Relaxed structures: BaTiO3

In BaTiO3, a fraction x of the Ba atoms was replaced by Sr. Every composition used one cell of 10 atoms with 2 of these sites, and the atoms and the lattice relaxed.

BaTiO3 (P4mm), relaxed in PBEsol (CP2K):
{"group": "P4mm", "cell": {"a": 3.978, "c": 4.098}, "sites": [["Ba", "1a", 0, 0, 0.5824], ["O", "1b", 0.5, 0.5, 0.549], ["O", "2c", 0, 0.5, 0.0636], ["Ti", "1b", 0.5, 0.5, 0.1014]]}
